Relaxed structures: Zr2AuAg

Films of Zr2AuAg with (110) faces were cut to different thicknesses. Each has the bulk's composition, and bare surfaces. The in-plane lattice was held at the bulk's, and all atoms relaxed.

Zr2AuAg (P4/mmm), relaxed in r2SCAN:
{"group": "P4/mmm", "cell": {"a": 3.084, "c": 8.266}, "sites": [["Ag", "1c", 0.5, 0.5, 0], ["Au", "1d", 0.5, 0.5, 0.5], ["Zr", "2g", 0, 0, 0.2549]]}

The (110) surface of Zr2AuAg (P4/mmm), 4.3 Å film, relaxed in r2SCAN:
8
Lattice="8.2653 0 0 0 4.3614 0 0 0 15.1511" pbc="T T F"
Zr 2.177 2.181 6.485
Zr 6.088 2.181 6.485
Au 4.133 0 6.643
Ag 0 0 6.715
Ag 0 2.181 8.436
Au 4.133 2.181 8.508
Zr 2.177 0 8.666
Zr 6.088 0 8.666

The (110) surface of Zr2AuAg (P4/mmm), 4.3 Å film, relaxed in PBEsol:
8
Lattice="8.222 0 0 0 4.3019 0 0 0 15.1511" pbc="T T F"
Zr 2.145 2.151 6.496
Zr 6.077 2.151 6.496
Ag 0 0 6.713
Au 4.111 0 6.657
Ag 0 2.151 8.438
Au 4.111 2.151 8.494
Zr 2.145 0 8.655
Zr 6.077 0 8.655

The (110) surface of Zr2AuAg (P4/mmm), 6.5 Å film, relaxed in r2SCAN:
12
Lattice="8.2653 0 0 0 4.3614 0 0 0 17.3023" pbc="T T F"
Zr 2.2 2.181 6.53
Zr 6.065 2.181 6.53
Ag 0 0 6.615
Au 4.133 0 6.593
Zr 2.079 0 8.651
Zr 6.187 0 8.651
Ag 0 2.181 8.651
Au 4.133 2.181 8.651
Ag 0 0 10.688
Au 4.133 0 10.709
Zr 2.2 2.181 10.772
Zr 6.065 2.181 10.772

The (110) surface of Zr2AuAg (P4/mmm), 6.5 Å film, relaxed in PBEsol:
12
Lattice="8.222 0 0 0 4.3019 0 0 0 17.3023" pbc="T T F"
Ag 0 0 6.627
Au 4.111 0 6.626
Zr 2.174 2.151 6.553
Zr 6.048 2.151 6.553
Zr 2.059 0 8.651
Zr 6.163 0 8.651
Ag 0 2.151 8.651
Au 4.111 2.151 8.651
Ag 0 0 10.675
Au 4.111 0 10.676
Zr 2.174 2.151 10.75
Zr 6.048 2.151 10.75

The (110) surface of Zr2AuAg (P4/mmm), 8.6 Å film, relaxed in r2SCAN:
16
Lattice="8.2653 0 0 0 4.3614 0 0 0 19.4534" pbc="T T F"
Zr 2.257 2.181 6.48
Zr 6.008 2.181 6.48
Ag 0 0 6.592
Au 4.133 0 6.562
Ag 0 2.181 8.502
Au 4.133 2.181 8.649
Zr 2.076 0 8.677
Zr 6.189 0 8.677
Au 4.133 0 10.805
Zr 2.076 2.181 10.776
Zr 6.189 2.181 10.776
Ag 0 0 10.951
Ag 0 2.181 12.861
Au 4.133 2.181 12.892
Zr 2.257 0 12.974
Zr 6.008 0 12.974

The (110) surface of Zr2AuAg (P4/mmm), 8.6 Å film, relaxed in PBEsol:
16
Lattice="8.222 0 0 0 4.3019 0 0 0 19.4534" pbc="T T F"
Zr 2.22 2.151 6.528
Zr 6.002 2.151 6.528
Ag 0 0 6.627
Au 4.111 0 6.61
Ag 0 2.151 8.548
Zr 2.063 0 8.694
Zr 6.159 0 8.694
Au 4.111 2.151 8.665
Au 4.111 0 10.788
Zr 2.063 2.151 10.76
Zr 6.159 2.151 10.76
Ag 0 0 10.905
Ag 0 2.151 12.826
Au 4.111 2.151 12.843
Zr 2.22 0 12.925
Zr 6.002 0 12.925
